Relaxed structures: Sc2InAlN4

One point defect at a time was put into Sc2InAlN4: Sc vacancy; Sc-on-In antisite. The perfect cell has 32 atoms. Its lattice was held, and the atoms relaxed.

A neutral Sc vacancy in Sc2InAlN4 (R-3m), 32-atom cell, relaxed in PBEsol (VASP):
{"group": "R3m", "cell": {"a": 6.289, "c": 30.364}, "sites": [["Al", "3a", 0, 0, 0.0001], ["Al", "9b", 0.0165, 0.5083, 0.9972], ["In", "3a", 0, 0, 0.497], ["In", "9b", 0.1687, 0.3374, 0.8355], ["N", "3a", 0, 0, 0.121], ["N", "3a", 0, 0, 0.37], ["N", "3a", 0, 0, 0.6302], ["N", "3a", 0, 0, 0.8803], ["N", "9b", 0.0127, 0.5063, 0.6326], ["N", "9b", 0.1675, 0.335, 0.7046], ["N", "9b", 0.1687, 0.3375, 0.4538], ["N", "9b", 0.1761, 0.3522, 0.21], ["Sc", "3a", 0, 0, 0.7442], ["Sc", "9b", 0.0015, 0.5008, 0.746], ["Sc", "9b", 0.1673, 0.3346, 0.5881]]}

A neutral Sc-on-In antisite in Sc2InAlN4 (R-3m), 32-atom cell, relaxed in PBEsol (VASP):
{"group": "R-3m", "cell": {"a": 6.289, "c": 30.364}, "sites": [["Al", "3b", 0, 0, 0.5], ["Al", "9d", 0, 0.5, 0.5], ["In", "9e", 0, 0.5, 0], ["N", "6c", 0, 0, 0.13], ["N", "6c", 0, 0, 0.3789], ["N", "18h", 0.0005, 0.5002, 0.8704], ["N", "18h", 0.0077, 0.5039, 0.6214], ["Sc", "3a", 0, 0, 0], ["Sc", "6c", 0, 0, 0.2463], ["Sc", "18h", 0.0007, 0.5004, 0.7536]]}
